Relaxed structures: Cr2AlC

In Cr2AlC, one Cr atom in 16 was replaced by Si, Pd or Ta. All runs used one cell of 32 atoms, in which the atoms and the lattice relaxed.

Si substituting for Cr in Cr2AlC (P63/mmc), 1 in 16, spin-polarized, relaxed in r2SCAN (doubtful):
{"group": "P3m1", "cell": {"a": 5.714, "c": 12.801}, "sites": [["Al", "1a", 0, 0, 0.2494], ["Al", "1c", "2/3", "1/3", 0.7513], ["Al", "3d", 0.0001, 0.5001, 0.2497], ["Al", "3d", 0.1678, 0.3357, 0.7535], ["C", "1b", "1/3", "2/3", 0.0012], ["C", "1b", "1/3", "2/3", 0.5013], ["C", "3d", 0.3302, 0.1651, 0.4999], ["C", "3d", 0.333, 0.1665, 0.9987], ["Cr", "1a", 0, 0, 0.9124], ["Cr", "1c", "2/3", "1/3", 0.0795], ["Cr", "1c", "2/3", "1/3", 0.4146], ["Cr", "3d", 0.0026, 0.5013, 0.916], ["Cr", "3d", 0.166, 0.332, 0.0843], ["Cr", "3d", 0.1673, 0.3347, 0.415], ["Cr", "3d", 0.5005, 0.001, 0.5862], ["Si", "1a", 0, 0, 0.5805]]}

Si substituting for Cr in Cr2AlC (P63/mmc), 1 in 16, spin-polarized, relaxed in PBEsol (doubtful):
{"group": "P3m1", "cell": {"a": 5.64, "c": 12.651}, "sites": [["Al", "1a", 0, 0, 0.249], ["Al", "1c", "2/3", "1/3", 0.7503], ["Al", "3d", 0.1682, 0.3364, 0.7543], ["Al", "3d", 0.5, 0, 0.2486], ["C", "1b", "1/3", "2/3", 0.0004], ["C", "1b", "1/3", "2/3", 0.4995], ["C", "3d", 0.3312, 0.1656, 0.4989], ["C", "3d", 0.3325, 0.1663, 0], ["Cr", "1a", 0, 0, 0.9146], ["Cr", "1c", "2/3", "1/3", 0.0842], ["Cr", "1c", "2/3", "1/3", 0.4179], ["Cr", "3d", 0.1661, 0.3323, 0.414], ["Cr", "3d", 0.1666, 0.3331, 0.0837], ["Cr", "3d", 0.5002, 0.0004, 0.917], ["Cr", "3d", 0.5012, 0.0023, 0.5835], ["Si", "1a", 0, 0, 0.5842]]}

Pd substituting for Cr in Cr2AlC (P63/mmc), 1 in 16, spin-polarized, relaxed in r2SCAN (doubtful):
{"group": "P3m1", "cell": {"a": 5.716, "c": 12.848}, "sites": [["Al", "1a", 0, 0, 0.2473], ["Al", "1c", "2/3", "1/3", 0.7513], ["Al", "3d", 0.0018, 0.5009, 0.2474], ["Al", "3d", 0.1712, 0.3424, 0.7547], ["C", "1b", "1/3", "2/3", 0.4976], ["C", "1b", "1/3", "2/3", 0.9997], ["C", "3d", 0.3369, 0.1684, 0.0028], ["C", "3d", 0.3417, 0.1708, 0.4944], ["Cr", "1a", 0, 0, 0.9159], ["Cr", "1c", "2/3", "1/3", 0.0857], ["Cr", "1c", "2/3", "1/3", 0.4114], ["Cr", "3d", 0.0001, 0.5, 0.9172], ["Cr", "3d", 0.1647, 0.3294, 0.4123], ["Cr", "3d", 0.1677, 0.3354, 0.0834], ["Cr", "3d", 0.5017, 0.0033, 0.5803], ["Pd", "1a", 0, 0, 0.6133]]}

Pd substituting for Cr in Cr2AlC (P63/mmc), 1 in 16, spin-polarized, relaxed in PBEsol:
{"group": "P3m1", "cell": {"a": 5.642, "c": 12.729}, "sites": [["Al", "1a", 0, 0, 0.2476], ["Al", "1c", "2/3", "1/3", 0.7473], ["Al", "3d", 0.0011, 0.5005, 0.2477], ["Al", "3d", 0.1712, 0.3423, 0.7567], ["C", "1b", "1/3", "2/3", 0.0005], ["C", "1b", "1/3", "2/3", 0.4954], ["C", "3d", 0.3322, 0.1661, 0.4972], ["C", "3d", 0.3328, 0.1664, 0.0011], ["Cr", "1a", 0, 0, 0.9182], ["Cr", "1c", "2/3", "1/3", 0.0842], ["Cr", "1c", "2/3", "1/3", 0.4093], ["Cr", "3d", 0.1635, 0.327, 0.4127], ["Cr", "3d", 0.1671, 0.3341, 0.0843], ["Cr", "3d", 0.5007, 0.0013, 0.9178], ["Cr", "3d", 0.5031, 0.0061, 0.5758], ["Pd", "1a", 0, 0, 0.6175]]}

Ta substituting for Cr in Cr2AlC (P63/mmc), 1 in 16, spin-polarized, relaxed in r2SCAN (doubtful):
{"group": "P3m1", "cell": {"a": 5.732, "c": 12.832}, "sites": [["Al", "1a", 0, 0, 0.2501], ["Al", "1c", "2/3", "1/3", 0.7519], ["Al", "3d", 0.0001, 0.5001, 0.2498], ["Al", "3d", 0.1733, 0.3466, 0.7564], ["C", "1b", "1/3", "2/3", 0.0016], ["C", "1b", "1/3", "2/3", 0.4991], ["C", "3d", 0.3337, 0.1668, 0.9998], ["C", "3d", 0.3405, 0.1702, 0.4938], ["Cr", "1a", 0, 0, 0.9139], ["Cr", "1c", "2/3", "1/3", 0.081], ["Cr", "1c", "2/3", "1/3", 0.4119], ["Cr", "3d", 0.0018, 0.5009, 0.5843], ["Cr", "3d", 0.0019, 0.501, 0.9178], ["Cr", "3d", 0.1662, 0.3324, 0.0846], ["Cr", "3d", 0.1683, 0.3367, 0.4135], ["Ta", "1a", 0, 0, 0.5906]]}

Ta substituting for Cr in Cr2AlC (P63/mmc), 1 in 16, spin-polarized, relaxed in PBEsol:
{"group": "P3m1", "cell": {"a": 5.668, "c": 12.699}, "sites": [["Al", "1a", 0, 0, 0.249], ["Al", "1c", "2/3", "1/3", 0.7508], ["Al", "3d", 0.0013, 0.5006, 0.248], ["Al", "3d", 0.1732, 0.3464, 0.7572], ["C", "1b", "1/3", "2/3", 0.0022], ["C", "1b", "1/3", "2/3", 0.4989], ["C", "3d", 0.3326, 0.1663, 0.0011], ["C", "3d", 0.3411, 0.1706, 0.4934], ["Cr", "1a", 0, 0, 0.916], ["Cr", "1c", "2/3", "1/3", 0.0845], ["Cr", "1c", "2/3", "1/3", 0.4111], ["Cr", "3d", 0.0001, 0.5001, 0.5825], ["Cr", "3d", 0.0005, 0.5003, 0.9193], ["Cr", "3d", 0.166, 0.3321, 0.0844], ["Cr", "3d", 0.1683, 0.3365, 0.4129], ["Ta", "1a", 0, 0, 0.591]]}
